Computed properties of SrSn4Se2S3 (Imm2)

SrSn4Se2S3 was modelled from SrSn4Se5 (Immm) by replacing 60% of the Se by S in an ordered pattern.

How was it computed?
r2SCAN: meta-GGA DFT (our DFT code), gave the structure
HSE06: hybrid DFT (VASP), at the r2SCAN geometry
PBEsol: plane-wave DFT (our DFT code), relaxed for itself

Computing times, on virtual CPUs of a shared AMD EPYC server
Method | k-points | One run
r2SCAN (our DFT code) | 6×6×6 | 2.4 min on 1 CPU
PBEsol (our DFT code) | 6×6×6 | 82 s on 1 CPU
r2SCAN (our DFT code, second run) | 6×6×6 | 79 s on 1 CPU
HSE06 (VASP) | 3×3×3 | not given
HISS+SOC (our DFT code) | 4×4×4 | 4.8 min on 8 CPUs
One run is the wall time to compute the 10-atom cell from scratch, at fixed geometry with those k-points, plus any analysis of its bands, orbitals and charges, which differs between methods. Semilocal runs correct the energies, forces and stresses of HISS+SOC (our DFT code) for a coarse k-mesh, and a single run's time leaves them out.

A machine-learned potential finds that this structure, once disturbed, distorts and gains at least 8 meV per atom. The formation energy's elemental references include the S8 molecule. A review of the runs doubts the band gap from PBEsol (our DFT code), as a threshold in the analysis may have set a very small gap to zero, or decided whether a gap counts as direct.

Where are the atoms?
data_SrSn4Se2S3
_symmetry_space_group_name_H-M 'Imm2'
_symmetry_Int_Tables_number 44
_cell_length_a 4.217
_cell_length_b 5.944
_cell_length_c 21.126
_cell_angle_alpha 90
_cell_angle_beta 90
_cell_angle_gamma 90
loop_
_atom_site_label
_atom_site_fract_x
_atom_site_fract_y
_atom_site_fract_z
S1 0.5 0 0.4939
Se1 0 0.5 0.3974
S2 0.5 0 0.1036
Se2 0 0.5 0.1949
S3 0.5 0 0.2987
Sr1 0 0 0.0064
Sn1 0 0 0.8
Sn2 0 0 0.2051
Sn3 0 0 0.5989
Sn4 0 0 0.4011

What is known of its stability?
At 0 K, r2SCAN finds it unstable, with imaginary vibration at the zone centre (down to 130i cm⁻¹).

What does the calculation predict?
Property | Method and value
Band gap (eV) | r2SCAN gives 0.32, HSE06 gives 0.47, PBEsol gives 0.00
Formation energy (eV/atom) | r2SCAN gives −0.797, PBEsol gives −0.778
Volume per atom (Å³) | r2SCAN gives 26.48, PBEsol gives 25.52
Harmonic-mean electron mass (m_e) | r2SCAN gives 0.156

In r2SCAN the valence edge is mainly Sn s, S p and Se p; the conduction edge is mainly Sn p. VdW-DF2 in the program VASP disagrees on the volume per atom, giving 29.63 Å³.